Crystal record: BaPbTiO4 (I4mm)

BaPbTiO4 was built from BaSrTiO4 (I4mm; itself made from Sr2TiO4 by substitution) by replacing Sr by Pb.

Method
The geometry is from PBEsol (VASP, 520 eV cutoff) under symmetry constraints. Single-point runs followed with G0W0@PBE (VASP). Values from PBE+U (Quantum ESPRESSO; U = 3.5 eV on Ti 3d with ortho-atomic projectors) follow a separate relaxation.

Computing times, on virtual CPUs of a shared server
Method | k-points | One run
PBEsol (VASP) | 6×6×6 | not given
PBE+U (Quantum ESPRESSO) | 6×6×6 | 2.6 min on 1 CPU
r2SCAN (VASP) | 6×6×6 | not given
HSEsol (VASP) | 4×4×4 | not given
G0W0@PBE (VASP) | 3×3×3 | not given
One run is the wall time to compute the 7-atom cell from scratch, at fixed geometry with those k-points, plus any analysis of its bands, orbitals and charges, which differs between methods.

A machine-learned potential finds that this structure, once disturbed, distorts and gains at least 24 meV per atom. The G0W0@PBE k-mesh misses a band edge, which was reached by a step of 0.21 eV along the PBEsol bands. Spin-orbit coupling is left out of the properties listed below, though the crystal holds Pb. In PBEsol, the valence edge lies off the points of symmetry and was only roughly located, which at times puts the hole mass 10% or more off.

Structure
The crystal is tetragonal, I4mm (No. 107), with a = 3.939 Å, c = 13.215 Å. Its sites are O 2a (0, 0, 0.8491), 2a (0, 0, 0.1461), 4b (0, 1/2, 0.4962); Ti 2a (0, 0, 0.9990); Pb 2a (0, 0, 0.3622); Ba 2a (0, 0, 0.6512). Ti has 6 O at 1.94 to 1.98 Å.

Stability
At 0 K, PBEsol finds it unstable, with imaginary vibration at the zone centre (down to 105i cm⁻¹).

Properties
Property | Method and value
Band gap (eV) | PBEsol gives 1.56, G0W0@PBE gives 3.14, PBE+U gives 2.17
Formation energy (eV/atom) | PBEsol gives −2.539
Volume per atom (Å³) | PBEsol gives 14.64, PBE+U gives 15.31
Harmonic-mean hole mass (m_e) | PBEsol gives 0.74, PBE+U gives 0.82
Mean electronic permittivity | PBEsol gives 6.61
Highest TO phonon at Γ (cm⁻¹) | PBEsol gives 521

In PBEsol the gap is indirect; the valence edge is mainly O p; the conduction edge is mainly Ti d.